Computed properties of Ti3Ru2Ga3 (P-62m)

This crystal was modelled from Ti3Rh2In3 (P-62m) by replacing Rh by Ru, then replacing In by Ga.

r2SCAN: meta-GGA DFT (VASP), gave the structure
PBEsol: plane-wave DFT (VASP), relaxed for itself
MACE-MPA-0: machine-learned potential, relaxed for itself
optPBE-vdW: plane-wave DFT (VASP), relaxed for itself

Computing times, on virtual CPUs of a shared AMD EPYC server
Method | k-points | One run
r2SCAN (VASP) | 6×6×13 | 4.5 min on 2 CPUs
PBEsol (VASP) | 6×6×13 | 3.3 min on 1 CPU
optPBE-vdW (VASP) | 6×6×13 | 2.7 min on 2 CPUs
MACE-MPA-0 | n/a | under 1 s on 1 CPU
One run is the wall time to compute the 8-atom cell from scratch, at fixed geometry with those k-points, plus any analysis of its bands, orbitals and charges, which differs between methods.

optPBE-vdW is a nonlocal van der Waals functional whose exchange was fitted to molecular dimers. The density of states is a broadened average over interpolated bands, and can be 20% or more from the value at the Fermi level itself.

Formation energy (eV/atom): r2SCAN gives −0.528, PBEsol gives −0.493, MACE-MPA-0 gives −0.517, optPBE-vdW gives −0.467
Volume per atom (Å³): r2SCAN gives 15.58, PBEsol gives 15.25, MACE-MPA-0 gives 15.48, optPBE-vdW gives 15.96
Bulk modulus (GPa): MACE-MPA-0 gives 128
Density of states at E_F (states/eV per atom): r2SCAN gives 0.65, PBEsol gives 0.68, optPBE-vdW gives 0.73

It has no band gap in r2SCAN, and the states at the Fermi level are mainly Ti d and Ru d.

At 0 K, MACE-MPA-0 finds no imaginary vibration in a supercell of 16 atoms.

The crystal is hexagonal (P-62m). Its primitive cell in POSCAR format:
Ti3Ru2Ga3
1.0
6.8861 0 0
-3.443 5.9635 0
0 0 3.0344
Ti Ru Ga
3 2 3
Direct
0 0.5871 0
0.5871 0 0
0.4129 0.4129 0
0.6667 0.3333 0.5
0.3333 0.6667 0.5
0 0.2311 0.5
0.2311 0 0.5
0.7689 0.7689 0.5